Relaxed structures: MnAl

Hydrostatic pressure was applied to MnAl. The atoms and the lattice relaxed at each pressure.

MnAl (P4/mmm), spin-polarized, relaxed in PBEsol (our DFT code):
{"group": "P4/mmm", "cell": {"a": 2.949, "c": 2.844}, "sites": [["Al", "1d", 0.5, 0.5, 0.5], ["Mn", "1a", 0, 0, 0]]}

MnAl (P4/mmm), spin-polarized, relaxed in rVV10 (VASP):
{"group": "P4/mmm", "cell": {"a": 2.991, "c": 2.864}, "sites": [["Al", "1d", 0.5, 0.5, 0.5], ["Mn", "1a", 0, 0, 0]]}

MnAl (P4/mmm), spin-polarized, relaxed in BEEF-vdW (VASP):
{"group": "P4/mmm", "cell": {"a": 2.986, "c": 2.868}, "sites": [["Al", "1d", 0.5, 0.5, 0.5], ["Mn", "1a", 0, 0, 0]]}

MnAl (P4/mmm), at 5 GPa, spin-polarized, relaxed in PBEsol (our DFT code):
{"group": "P4/mmm", "cell": {"a": 2.921, "c": 2.818}, "sites": [["Al", "1d", 0.5, 0.5, 0.5], ["Mn", "1a", 0, 0, 0]]}

MnAl (P4/mmm), at 5 GPa, spin-polarized, relaxed in rVV10 (VASP):
{"group": "P4/mmm", "cell": {"a": 2.959, "c": 2.838}, "sites": [["Al", "1d", 0.5, 0.5, 0.5], ["Mn", "1a", 0, 0, 0]]}

MnAl (P4/mmm), at 5 GPa, spin-polarized, relaxed in BEEF-vdW (VASP):
{"group": "P4/mmm", "cell": {"a": 2.953, "c": 2.842}, "sites": [["Al", "1d", 0.5, 0.5, 0.5], ["Mn", "1a", 0, 0, 0]]}

MnAl (P4/mmm), at 10 GPa, spin-polarized, relaxed in PBEsol (our DFT code):
{"group": "P4/mmm", "cell": {"a": 2.896, "c": 2.793}, "sites": [["Al", "1d", 0.5, 0.5, 0.5], ["Mn", "1a", 0, 0, 0]]}

MnAl (P4/mmm), at 10 GPa, spin-polarized, relaxed in rVV10 (VASP):
{"group": "P4/mmm", "cell": {"a": 2.933, "c": 2.814}, "sites": [["Al", "1d", 0.5, 0.5, 0.5], ["Mn", "1a", 0, 0, 0]]}

MnAl (P4/mmm), at 10 GPa, spin-polarized, relaxed in BEEF-vdW (VASP):
{"group": "P4/mmm", "cell": {"a": 2.926, "c": 2.817}, "sites": [["Al", "1d", 0.5, 0.5, 0.5], ["Mn", "1a", 0, 0, 0]]}

MnAl (P4/mmm), at 10 GPa, spin-polarized, relaxed in r2SCAN (VASP) (doubtful):
{"group": "P4/mmm", "cell": {"a": 2.999, "c": 2.785}, "sites": [["Al", "1d", 0.5, 0.5, 0.5], ["Mn", "1a", 0, 0, 0]]}

MnAl (started in P4/mmm), at 15 GPa, spin-polarized, relaxed in PBEsol (our DFT code) (doubtful: the cells may differ in a second way, such as a distortion that only some of them made, so their differences needn't come from the stated change):
{"group": "Pm-3m", "cell": {"a": 2.84}, "sites": [["Al", "1b", 0.5, 0.5, 0.5], ["Mn", "1a", 0, 0, 0]]}

MnAl (started in P4/mmm), at 15 GPa, spin-polarized, relaxed in rVV10 (VASP) (doubtful: the cells may differ in a second way, such as a distortion that only some of them made, so their differences needn't come from the stated change):
{"group": "Pm-3m", "cell": {"a": 2.87}, "sites": [["Al", "1b", 0.5, 0.5, 0.5], ["Mn", "1a", 0, 0, 0]]}

MnAl (started in P4/mmm), at 15 GPa, spin-polarized, relaxed in BEEF-vdW (VASP) (doubtful: the cells may differ in a second way, such as a distortion that only some of them made, so their differences needn't come from the stated change):
{"group": "Pm-3m", "cell": {"a": 2.866}, "sites": [["Al", "1b", 0.5, 0.5, 0.5], ["Mn", "1a", 0, 0, 0]]}

MnAl (started in P4/mmm), at 15 GPa, spin-polarized, relaxed in HSE06 (our DFT code) (doubtful):
{"group": "Pm-3m", "cell": {"a": 2.958}, "sites": [["Al", "1b", 0.5, 0.5, 0.5], ["Mn", "1a", 0, 0, 0]]}

MnAl (started in P4/mmm), at 15 GPa, spin-polarized, relaxed in HISS (our DFT code) (doubtful):
{"group": "Pm-3m", "cell": {"a": 2.978}, "sites": [["Al", "1b", 0.5, 0.5, 0.5], ["Mn", "1a", 0, 0, 0]]}
